Relaxed structures: RhBi2

Films of RhBi2 with (001) faces were cut to different thicknesses. Each has the bulk's composition, and bare surfaces. The in-plane lattice was held at the bulk's, and all atoms relaxed.

RhBi2 (P21/c), relaxed in r2SCAN:
{"group": "P2_1/c", "cell": {"a": 6.949, "b": 6.861, "c": 7.003, "beta": 117.04}, "sites": [["Bi", "4e", 0.1532, 0.6417, 0.3296], ["Bi", "4e", 0.3531, 0.141, 0.6288], ["Rh", "4e", 0.2292, 0.0007, 0.2155]]}

RhBi2 (P21/c), relaxed in r2SCAN+D3(BJ)-ATM:
{"group": "P2_1/c", "cell": {"a": 6.923, "b": 6.834, "c": 6.978, "beta": 117.23}, "sites": [["Bi", "4e", 0.1537, 0.6417, 0.329], ["Bi", "4e", 0.353, 0.1412, 0.6288], ["Rh", "4e", 0.229, 0.0009, 0.2152]]}

The (001) surface of RhBi2 (P21/c), 6.2 Å film, relaxed in r2SCAN:
12
Lattice="6.95 0 0 0 6.8579 0 0 0 17.6088" pbc="T T F"
Bi 2.605 5.711 6.831
Bi 6.348 4.601 6.997
Bi 5.211 1.241 7.567
Bi 1.886 2.219 7.626
Rh 4.011 3.923 8.393
Rh 0.5 6.715 8.416
Rh 3.212 0.143 9.193
Rh 6.651 2.935 9.216
Bi 1.826 4.639 9.983
Bi 5.451 5.617 10.042
Bi 4.314 2.257 10.612
Bi 1.106 1.147 10.778

The (001) surface of RhBi2 (P21/c), 6.2 Å film, relaxed in PBEsol:
12
Lattice="6.9053 0 0 0 6.8108 0 0 0 17.6088" pbc="T T F"
Bi 2.593 5.675 6.833
Bi 6.311 4.573 7.007
Bi 5.166 1.235 7.557
Bi 1.879 2.206 7.625
Rh 3.991 3.896 8.391
Rh 0.498 6.686 8.41
Rh 3.19 0.125 9.199
Rh 6.603 2.915 9.217
Bi 1.809 4.605 9.983
Bi 5.428 5.576 10.052
Bi 4.282 2.238 10.602
Bi 1.095 1.135 10.776

The (001) surface of RhBi2 (P21/c), 6.2 Å film, relaxed in r2SCAN+D3(BJ)-ATM:
12
Lattice="6.9233 0 0 0 6.8338 0 0 0 17.6088" pbc="T T F"
Bi 2.601 5.694 6.829
Bi 6.325 4.585 6.993
Bi 5.186 1.239 7.561
Bi 1.875 2.214 7.619
Rh 3.995 3.905 8.391
Rh 0.495 6.695 8.413
Rh 3.202 0.139 9.196
Rh 6.626 2.929 9.218
Bi 1.822 4.62 9.989
Bi 5.435 5.594 10.048
Bi 4.296 2.249 10.616
Bi 1.097 1.14 10.78

The (001) surface of RhBi2 (P21/c), 9.3 Å film, relaxed in r2SCAN:
18
Lattice="6.95 0 0 0 6.8579 0 0 0 20.6943" pbc="T T F"
Bi 2.044 2.422 6.616
Bi 5.33 1.011 6.776
Rh 0.839 0.077 7.194
Rh 4.353 3.34 7.614
Bi 6.843 4.418 7.563
Bi 3.246 5.891 7.947
Bi 0.503 1.012 9.635
Bi 3.72 2.432 9.972
Rh 6.232 3.411 10.04
Bi 5.323 5.861 10.722
Rh 2.811 6.84 10.655
Bi 1.59 4.44 11.06
Bi 5.797 2.462 12.747
Bi 2.199 0.989 13.131
Rh 4.69 6.769 13.081
Rh 1.254 3.506 13.5
Bi 3.713 4.44 13.918
Bi 0.049 5.851 14.078

The (001) surface of RhBi2 (P21/c), 9.3 Å film, relaxed in PBEsol:
18
Lattice="6.9053 0 0 0 6.8108 0 0 0 20.6943" pbc="T T F"
Bi 2.057 2.4 6.681
Bi 5.315 1.015 6.866
Rh 0.855 0.072 7.199
Bi 6.807 4.403 7.558
Rh 4.343 3.339 7.657
Bi 3.22 5.838 7.992
Bi 0.525 1.008 9.646
Bi 3.685 2.404 10.002
Rh 6.186 3.369 10.015
Bi 5.3 5.809 10.692
Rh 2.799 6.775 10.68
Bi 1.554 4.414 11.048
Bi 5.765 2.432 12.703
Rh 4.641 6.745 13.038
Bi 2.178 0.998 13.136
Rh 1.225 3.478 13.495
Bi 3.67 4.42 13.828
Bi 0.023 5.805 14.013

The (001) surface of RhBi2 (P21/c), 9.3 Å film, relaxed in r2SCAN+D3(BJ)-ATM:
18
Lattice="6.9233 0 0 0 6.8338 0 0 0 20.6943" pbc="T T F"
Bi 2.041 2.416 6.622
Bi 5.311 1.005 6.784
Rh 0.842 0.075 7.199
Rh 4.342 3.332 7.624
Bi 6.824 4.404 7.572
Bi 3.238 5.868 7.961
Bi 0.499 1.007 9.637
Bi 3.703 2.423 9.976
Rh 6.209 3.398 10.04
Bi 5.306 5.84 10.719
Rh 2.799 6.815 10.654
Bi 1.585 4.424 11.058
Bi 5.77 2.451 12.733
Bi 2.184 0.987 13.123
Rh 4.667 6.749 13.071
Rh 1.242 3.492 13.496
Bi 3.697 4.422 13.91
Bi 0.044 5.833 14.072

The (001) surface of RhBi2 (P21/c), 12.3 Å film, relaxed in r2SCAN:
24
Lattice="6.95 0 0 0 6.8579 0 0 0 23.7798" pbc="T T F"
Bi 2.001 2.481 6.636
Bi 5.32 1.064 6.774
Rh 0.821 0.133 7.193
Rh 4.326 3.388 7.588
Bi 6.801 4.488 7.576
Bi 3.225 5.922 7.907
Bi 0.43 1.019 9.651
Bi 3.665 2.453 9.921
Rh 6.192 3.459 10.051
Rh 2.772 6.841 10.593
Bi 5.278 5.903 10.734
Bi 1.595 4.404 11.111
Bi 5.829 2.454 12.669
Bi 2.146 0.955 13.046
Rh 4.652 0.017 13.187
Rh 1.232 3.399 13.729
Bi 3.759 4.405 13.858
Bi 0.044 5.839 14.128
Bi 4.199 0.935 15.873
Bi 0.623 2.37 16.204
Rh 3.098 3.47 16.192
Rh 6.603 6.725 16.587
Bi 2.104 5.794 17.006
Bi 5.423 4.377 17.144

The (001) surface of RhBi2 (P21/c), 12.3 Å film, relaxed in PBEsol:
24
Lattice="6.9053 0 0 0 6.8108 0 0 0 23.7798" pbc="T T F"
Bi 2.034 2.466 6.71
Bi 5.318 1.069 6.873
Rh 0.854 0.137 7.22
Bi 6.787 4.476 7.597
Rh 4.337 3.386 7.652
Bi 3.218 5.875 7.963
Bi 0.467 1.033 9.677
Bi 3.65 2.43 9.972
Rh 6.162 3.433 10.046
Rh 2.771 6.781 10.63
Bi 5.27 5.865 10.721
Bi 1.577 4.38 11.13
Bi 5.799 2.431 12.65
Bi 2.106 0.946 13.059
Rh 4.605 0.029 13.15
Rh 1.214 3.377 13.734
Bi 3.726 4.381 13.808
Bi 0.004 5.778 14.103
Bi 4.158 0.936 15.817
Rh 3.039 3.424 16.128
Bi 0.589 2.335 16.183
Rh 6.522 6.674 16.56
Bi 2.058 5.742 16.907
Bi 5.342 4.344 17.07

The (001) surface of RhBi2 (P21/c), 12.3 Å film, relaxed in r2SCAN+D3(BJ)-ATM:
24
Lattice="6.9233 0 0 0 6.8338 0 0 0 23.7798" pbc="T T F"
Bi 2.001 2.473 6.651
Bi 5.303 1.057 6.791
Rh 0.827 0.13 7.206
Rh 4.317 3.378 7.607
Bi 6.783 4.472 7.591
Bi 3.22 5.899 7.928
Bi 0.431 1.015 9.661
Bi 3.65 2.444 9.935
Rh 6.172 3.444 10.058
Rh 2.764 6.815 10.602
Bi 5.265 5.881 10.737
Bi 1.591 4.39 11.115
Bi 5.804 2.444 12.665
Bi 2.13 0.953 13.043
Rh 4.632 0.019 13.178
Rh 1.224 3.39 13.722
Bi 3.745 4.389 13.845
Bi 0.041 5.819 14.119
Bi 4.175 0.934 15.852
Bi 0.612 2.361 16.188
Rh 3.079 3.456 16.173
Rh 6.569 6.704 16.574
Bi 2.092 5.776 16.989
Bi 5.394 4.36 17.129
